Relaxed structures: Au2Cu3

One point defect at a time was put into Au2Cu3: Cu vacancy; Au vacancy. The perfect cell has 35 atoms. Its lattice was held, and the atoms relaxed.

A neutral Cu vacancy in Au2Cu3 (R-3m), 35-atom cell, relaxed in r2SCAN:
{"group": "P-1", "cell": {"a": 8.285, "b": 8.285, "c": 8.285, "alpha": 102.56, "beta": 102.56, "gamma": 102.56}, "sites": [["Au", "2i", 0.0152, 0.9454, 0.6589], ["Au", "2i", 0.1263, 0.6277, 0.6266], ["Au", "2i", 0.1573, 0.5182, 0.9446], ["Au", "2i", 0.2724, 0.1989, 0.9097], ["Au", "2i", 0.295, 0.091, 0.2251], ["Au", "2i", 0.405, 0.7761, 0.1972], ["Au", "2i", 0.4457, 0.6595, 0.5173], ["Cu", "1e", 0.5, 0.5, 0], ["Cu", "1f", 0.5, 0, 0.5], ["Cu", "2i", 0.0605, 0.7939, 0.1368], ["Cu", "2i", 0.0734, 0.286, 0.6441], ["Cu", "2i", 0.1456, 0.5794, 0.285], ["Cu", "2i", 0.2047, 0.8646, 0.9258], ["Cu", "2i", 0.2107, 0.3586, 0.4251], ["Cu", "2i", 0.2894, 0.1471, 0.5715], ["Cu", "2i", 0.3559, 0.9293, 0.7138], ["Cu", "2i", 0.3575, 0.429, 0.213], ["Cu", "2i", 0.4263, 0.7175, 0.8602]]}

A neutral Cu vacancy in Au2Cu3 (R-3m), 35-atom cell, relaxed in PBEsol:
{"group": "P-1", "cell": {"a": 8.23, "b": 8.23, "c": 8.23, "alpha": 102.54, "beta": 102.54, "gamma": 102.54}, "sites": [["Au", "2i", 0.0155, 0.9458, 0.6585], ["Au", "2i", 0.1262, 0.6274, 0.6265], ["Au", "2i", 0.1572, 0.5186, 0.9446], ["Au", "2i", 0.2725, 0.1988, 0.9097], ["Au", "2i", 0.2948, 0.091, 0.2252], ["Au", "2i", 0.4049, 0.7761, 0.1968], ["Au", "2i", 0.446, 0.6598, 0.5179], ["Cu", "1e", 0.5, 0.5, 0], ["Cu", "1f", 0.5, 0, 0.5], ["Cu", "2i", 0.0595, 0.7939, 0.1358], ["Cu", "2i", 0.0735, 0.2862, 0.6442], ["Cu", "2i", 0.146, 0.5803, 0.2852], ["Cu", "2i", 0.2037, 0.8648, 0.9253], ["Cu", "2i", 0.2104, 0.3586, 0.4247], ["Cu", "2i", 0.2898, 0.1477, 0.5717], ["Cu", "2i", 0.3558, 0.9291, 0.7136], ["Cu", "2i", 0.3578, 0.4295, 0.2132], ["Cu", "2i", 0.4262, 0.7177, 0.8604]]}

A neutral Au vacancy in Au2Cu3 (R-3m), 35-atom cell, relaxed in r2SCAN:
{"group": "R3", "cell": {"a": 12.928, "c": 10.788}, "sites": [["Au", "3a", 0, 0, 0.604], ["Au", "9b", 0.045, 0.2354, 0.0406], ["Au", "9b", 0.0458, 0.229, 0.2959], ["Au", "9b", 0.144, 0.714, 0.3733], ["Au", "9b", 0.1441, 0.7121, 0.6277], ["Cu", "9b", 0.0239, 0.1193, 0.8247], ["Cu", "9b", 0.0243, 0.6193, 0.8349], ["Cu", "9b", 0.0707, 0.3569, 0.4983], ["Cu", "9b", 0.0723, 0.857, 0.5017], ["Cu", "9b", 0.118, 0.0946, 0.175], ["Cu", "9b", 0.1669, 0.3341, 0.8356], ["Cu", "9b", 0.1906, 0.4519, 0.1665]]}

A neutral Au vacancy in Au2Cu3 (R-3m), 35-atom cell, relaxed in PBEsol:
{"group": "R3", "cell": {"a": 12.84, "c": 10.721}, "sites": [["Au", "3a", 0, 0, 0.3959], ["Au", "9b", 0.0457, 0.8114, 0.039], ["Au", "9b", 0.0473, 0.8103, 0.2934], ["Au", "9b", 0.1438, 0.4318, 0.626], ["Au", "9b", 0.1482, 0.4352, 0.3713], ["Cu", "9b", 0.0007, 0.5004, 0.4978], ["Cu", "9b", 0.0234, 0.9053, 0.8231], ["Cu", "9b", 0.0236, 0.4039, 0.8343], ["Cu", "9b", 0.0715, 0.7139, 0.4987], ["Cu", "9b", 0.0721, 0.2147, 0.5009], ["Cu", "9b", 0.1194, 0.0239, 0.1761], ["Cu", "9b", 0.1903, 0.7391, 0.1653]]}
